Relaxed structures: CaBi2O4

In CaBi2O4, one Bi atom in 8 (4-fold site) was replaced by Si, Ge or Sb. All runs used one cell of 28 atoms, in which the atoms and the lattice relaxed.

CaBi2O4 (Imma), relaxed in r2SCAN (VASP):
{"group": "Imma", "cell": {"a": 6.878, "b": 7.074, "c": 9.811}, "sites": [["Bi", "4d", 0.25, 0.25, 0.75], ["Bi", "4e", 0, 0.25, 0.1255], ["Ca", "4b", 0, 0, 0.5], ["O", "8h", 0, 0.0169, 0.7412], ["O", "8i", 0.2366, 0.25, 0.5079]]}

Si substituting for Bi (4-fold site) in CaBi2O4 (Imma), 1 in 8, spin-polarized, relaxed in r2SCAN (VASP):
28
Lattice="-6.606 0 0 0 -7.1097 0 0 0 9.6533" pbc="T T T"
O -4.924 -5.332 0.142
O -1.682 -5.332 0.142
Ca -3.303 -3.537 0.15
Ca -3.303 -0.018 0.15
Bi 0 -1.777 1.287
O 0 -6.839 2.443
O 0 -3.825 2.443
Bi -4.905 -5.332 2.513
Bi -1.701 -5.332 2.513
O -3.303 -3.118 2.518
O -3.303 -0.437 2.518
Si -3.303 -1.777 3.517
O -4.717 -1.777 4.428
O -1.889 -1.777 4.428
O -5.144 -5.332 4.795
O -1.462 -5.332 4.795
Ca 0 -3.493 4.761
Ca 0 -0.062 4.761
Bi -3.303 -5.332 6.113
O 0 -3.315 7.136
O 0 -0.24 7.136
Bi -4.899 -1.777 7.25
Bi -1.707 -1.777 7.25
O -3.303 -7.077 7.493
O -3.303 -3.588 7.493
Bi 0 -5.332 8.409
O -4.918 -1.777 9.455
O -1.688 -1.777 9.455

Si substituting for Bi (4-fold site) in CaBi2O4 (Imma), 1 in 8, spin-polarized, relaxed in PBE (VASP):
28
Lattice="-6.7067 0 0 0 -7.1292 0 0 0 9.7264" pbc="T T T"
O -4.964 -5.347 0.147
O -1.743 -5.347 0.147
Ca -3.353 -3.538 0.137
Ca -3.353 -0.026 0.137
Bi 0 -1.782 1.278
O 0 -6.888 2.467
Bi -4.978 -5.347 2.52
Bi -1.729 -5.347 2.52
O 0 -3.806 2.467
O -3.353 -3.135 2.553
O -3.353 -0.43 2.553
Si -3.353 -1.782 3.571
O -4.774 -1.782 4.501
O -1.933 -1.782 4.501
O -5.212 -5.347 4.834
O -1.495 -5.347 4.834
Ca 0 -3.527 4.8
Ca 0 -0.038 4.8
Bi -3.353 -5.347 6.141
O 0 -3.374 7.173
O 0 -0.19 7.173
Bi -4.982 -1.782 7.296
Bi -1.724 -1.782 7.296
O -3.353 -3.559 7.52
O -3.353 -0.006 7.52
Bi 0 -5.347 8.492
O -4.979 -1.782 9.534
O -1.728 -1.782 9.534

Ge substituting for Bi (4-fold site) in CaBi2O4 (Imma), 1 in 8, relaxed in r2SCAN (VASP):
28
Lattice="-6.6388 0 0 0 -7.1504 0 0 0 9.6772" pbc="T T T"
O -4.955 -5.363 0.112
O -1.684 -5.363 0.112
Ca -3.319 -3.568 0.116
Ca -3.319 -0.007 0.116
Bi 0 -1.788 1.283
O 0 -6.897 2.448
O 0 -3.828 2.448
Bi -4.939 -5.363 2.501
Bi -1.7 -5.363 2.501
O -3.319 -3.226 2.497
O -3.319 -0.35 2.497
Ge -3.319 -1.788 3.567
O -4.843 -1.788 4.548
O -1.796 -1.788 4.548
O -5.158 -5.363 4.794
O -1.48 -5.363 4.794
Ca 0 -3.529 4.782
Ca 0 -0.046 4.782
Bi -3.319 -5.363 6.114
O 0 -3.322 7.158
O 0 -0.253 7.158
Bi -4.93 -1.788 7.275
Bi -1.708 -1.788 7.275
O -3.319 -7.119 7.483
O -3.319 -3.607 7.483
Bi 0 -5.363 8.418
O -4.931 -1.788 9.495
O -1.708 -1.788 9.495

Ge substituting for Bi (4-fold site) in CaBi2O4 (Imma), 1 in 8, relaxed in PBE (VASP):
28
Lattice="-6.7513 0 0 0 -7.1445 0 0 0 9.7669" pbc="T T T"
O -4.989 -5.358 0.129
O -1.762 -5.358 0.129
Ca -3.376 -3.556 0.096
Ca -3.376 -0.017 0.096
Bi 0 -1.786 1.276
O 0 -6.906 2.48
Bi -5.02 -5.358 2.512
Bi -1.732 -5.358 2.512
O 0 -3.81 2.48
O -3.376 -3.246 2.526
O -3.376 -0.326 2.526
Ge -3.376 -1.786 3.621
O -4.912 -1.786 4.628
O -1.84 -1.786 4.628
O -5.234 -5.358 4.842
O -1.517 -5.358 4.842
Ca 0 -3.549 4.834
Ca 0 -0.023 4.834
Bi -3.376 -5.358 6.147
O 0 -3.391 7.209
O 0 -0.181 7.209
Bi -5.027 -1.786 7.331
Bi -1.724 -1.786 7.331
O -3.376 -3.555 7.52
O -3.376 -0.017 7.52
Bi 0 -5.358 8.528
O -5.013 -1.786 9.592
O -1.739 -1.786 9.592

Sb substituting for Bi (4-fold site) in CaBi2O4 (Imma), 1 in 8, relaxed in r2SCAN (VASP):
28
Lattice="-6.7972 0 0 0 -7.1909 0 0 0 9.7197" pbc="T T T"
Ca -3.399 -7.147 0.027
O -5.092 -5.393 0.043
O -1.706 -5.393 0.043
Ca -3.399 -3.639 0.027
Bi 0 -1.798 1.206
O -3.399 -6.851 2.442
O -3.399 -3.936 2.442
Bi -5.134 -5.393 2.493
Bi -1.663 -5.393 2.493
O 0 -3.505 2.553
O 0 -0.09 2.553
Sb -3.399 -1.798 3.519
O -5.299 -5.393 4.794
O -1.498 -5.393 4.794
O -4.965 -1.798 4.767
O -1.832 -1.798 4.767
Ca 0 -3.55 4.85
Ca 0 -0.045 4.85
Bi -3.399 -5.393 6.073
O 0 -3.303 7.244
O 0 -0.293 7.244
Bi -5.047 -1.798 7.348
Bi -1.75 -1.798 7.348
O -3.399 -7.153 7.432
O -3.399 -3.633 7.432
Bi 0 -5.393 8.429
O -4.897 -1.798 9.57
O -1.9 -1.798 9.57

Sb substituting for Bi (4-fold site) in CaBi2O4 (Imma), 1 in 8, relaxed in PBE (VASP):
28
Lattice="-6.8819 0 0 0 -7.193 0 0 0 9.8356" pbc="T T T"
Ca -3.441 -7.169 0.017
Ca -3.441 -3.621 0.017
O -5.117 -5.395 0.06
O -1.765 -5.395 0.06
Bi 0 -1.798 1.227
O -3.441 -6.925 2.429
O -3.441 -3.864 2.429
Bi -5.177 -5.395 2.492
Bi -1.705 -5.395 2.492
O 0 -3.568 2.576
O 0 -0.028 2.576
Sb -3.441 -1.798 3.634
O -5.325 -5.395 4.855
O -1.556 -5.395 4.855
Ca 0 -3.58 4.905
O -5.065 -1.798 4.882
O -1.817 -1.798 4.882
Ca 0 -0.017 4.905
Bi -3.441 -5.395 6.144
O 0 -3.381 7.298
O 0 -0.215 7.298
Bi -5.129 -1.798 7.423
Bi -1.753 -1.798 7.423
O -3.441 -3.565 7.501
O -3.441 -0.031 7.501
Bi 0 -5.395 8.565
O -4.992 -1.798 9.709
O -1.89 -1.798 9.709
